Computed properties of AgCuCdSnSe2S2 (P-4)

This crystal was derived from AgCuCdSnSe4 (I-4) by making a 2 + 2 superlattice of Se and S (001) planes.

Method
r2SCAN: meta-GGA DFT (VASP), gave the structure
HSE06: hybrid DFT (VASP), at the r2SCAN geometry
PBEsol: plane-wave DFT (VASP), relaxed for itself

Computing times, on virtual CPUs of a shared AMD EPYC server
Method | k-points | One run
r2SCAN (VASP) | 5×5×2 | 4.2 min on 16 CPUs
PBEsol (VASP) | 5×5×2 | 4.5 min on 4 CPUs
HSE06 (VASP) | 3×3×1 | 7.5 min on 4 CPUs
revPBE0 (VASP) | 3×3×1 | 10 min on 4 CPUs
One run is the wall time to compute the 16-atom cell from scratch, at fixed geometry with those k-points, plus any analysis of its bands, orbitals and charges, which differs between methods.

The formation energy's elemental references include the S8 molecule. Optical values are for the mean permittivity over polarisations, from direct transitions, broadened by 0.1 eV or more, and lack excitons, local fields and phonons. They have a k-mesh of their own (8×8×4), which can leave them a few per cent off. For HSE06 they come from the transitions of r2SCAN, all moved by the difference between the direct gaps, which can jump by a few tenths of an eV where that gap changes its k-point or its bands. The onset of absorption is not the band gap. In tests on known crystals, it was typically 23% too low in PBEsol and 8% too low in r2SCAN, but 9% too high with the hybrid HSE06.

Structure
The crystal is tetragonal (P-4). Its primitive cell in fractional coordinates:
a, b, c = 5.723, 5.723, 11.944 Å; α, β, γ = 90°, 90°, 90°
Cu 0 0.5 0.75
Cu 0.5 0 0.25
S 0.753 0.2624 0.8574
S 0.2376 0.253 0.6426
S 0.247 0.7376 0.8574
S 0.7624 0.747 0.6426
Se 0.2704 0.7539 0.3718
Se 0.7461 0.7704 0.1282
Se 0.7296 0.2461 0.3718
Se 0.2539 0.2296 0.1282
Ag 0 0 0.9777
Ag 0.5 0.5 0.5223
Cd 0.5 0.5 0.9932
Cd 0 0 0.5068
Sn 0.5 0 0.75
Sn 0 0.5 0.25

Properties
Property | Method and value
Band gap (eV) | r2SCAN gives 0.18, HSE06 gives 0.85, PBEsol gives 0.00
Formation energy (eV/atom) | r2SCAN gives −0.449, PBEsol gives −0.342
Volume per atom (Å³) | r2SCAN gives 24.45, PBEsol gives 23.83
Onset of strong absorption (10 per μm), in eV | r2SCAN gives 1.26, HSE06 gives 1.79

The r2SCAN gap is so narrow that the bands may be crossed or inverted. revPBE0 typically makes a semiconductor's gap 0.6 eV too wide. The hybrid revPBE0 in the program VASP disagrees on the band gap, giving 1.48 eV.

Stability
At 0 K, the machine-learned potential MACE-MPA-0 finds no imaginary vibration in a supercell of 64 atoms.